Tetragonal NbV5Ga2 from first principles

This crystal was modelled from V3Ga (Pm-3n) by replacing 16.7% of the V by Mo in an ordered pattern, then replacing Mo by Nb.

Structure relaxed by PBEsol in the program GPAW. Relaxed separately: the machine-learned potential SevenNet-0, r2SCAN (our DFT code) and rVV10 (our DFT code).

Computing times, on virtual CPUs of a shared Intel Xeon (Granite Rapids) server
Method | k-points | One run
PBEsol (GPAW) | 7×7×7 | not given
rVV10 (our DFT code) | 7×7×7 | 30 s on 1 CPU
r2SCAN (our DFT code) | 7×7×7 | 52 s on 1 CPU
SevenNet-0 | n/a | under 1 s on 1 CPU
One run is the wall time to compute the 8-atom cell from scratch, at fixed geometry with those k-points, plus any analysis of its bands, orbitals and charges, which differs between methods.

The density of states is a broadened average over interpolated bands, and can be 20% or more from the value at the Fermi level itself.

The crystal is tetragonal (P-4m2). Its primitive cell in POSCAR format:
NbV5Ga2
1.0
4.8479 0 0
0 4.7475 0
0 0 4.8479
Nb V Ga
1 5 2
Direct
0.5 0.25 0
0.5 0.75 0
0.2379 0.9999 0.5
0.7621 0.9999 0.5
0 0.5001 0.2621
0 0.5001 0.7379
0.5 0.5067 0.5
0 0.9933 0

At 0 K, SevenNet-0 finds no imaginary vibration in a supercell of 64 atoms.

Property | PBEsol | SevenNet-0 | r2SCAN | rVV10
Formation energy (eV/atom) | −0.175 | −0.168 | −0.202 | −0.114
Volume per atom (Å³) | 13.95 | 14.42 | 14.11 | 14.52
Bulk modulus (GPa) | n/a | 176 | n/a | n/a
Density of states at E_F (states/eV per atom) | 1.65 | n/a | 1.44 | 1.78

It has no band gap in PBEsol, and the states at the Fermi level are mainly V d.